Relaxed structures: InBPAs

Hydrostatic pressure was applied to InBPAs. The atoms and the lattice relaxed at each pressure.

InBPAs (R3m), unstable to distortion according to a learned potential, relaxed in PBE (GPAW):
{"group": "R3m", "cell": {"a": 3.718, "c": 19.623}, "sites": [["As", "3a", 0, 0, 0.605], ["B", "3a", 0, 0, 0.4998], ["In", "3a", 0, 0, 0.0077], ["P", "3a", 0, 0, 0.1374]]}

InBPAs (R3m), at 2.5 GPa, relaxed in PBE (GPAW):
{"group": "R3m", "cell": {"a": 3.119, "c": 25.194}, "sites": [["As", "3a", 0, 0, 0.4191], ["B", "3a", 0, 0, 0.5025], ["In", "3a", 0, 0, 0.9675], ["P", "3a", 0, 0, 0.8609]]}

InBPAs (R3m), at 5 GPa, relaxed in PBE (GPAW):
{"group": "R3m", "cell": {"a": 3.099, "c": 24.666}, "sites": [["As", "3a", 0, 0, 0.5827], ["B", "3a", 0, 0, 0.4976], ["In", "3a", 0, 0, 0.0308], ["P", "3a", 0, 0, 0.1389]]}

InBPAs (R3m), at 7.5 GPa, relaxed in PBE (GPAW):
{"group": "R3m", "cell": {"a": 3.077, "c": 24.387}, "sites": [["As", "3a", 0, 0, 0.4166], ["B", "3a", 0, 0, 0.5023], ["In", "3a", 0, 0, 0.9698], ["P", "3a", 0, 0, 0.8613]]}
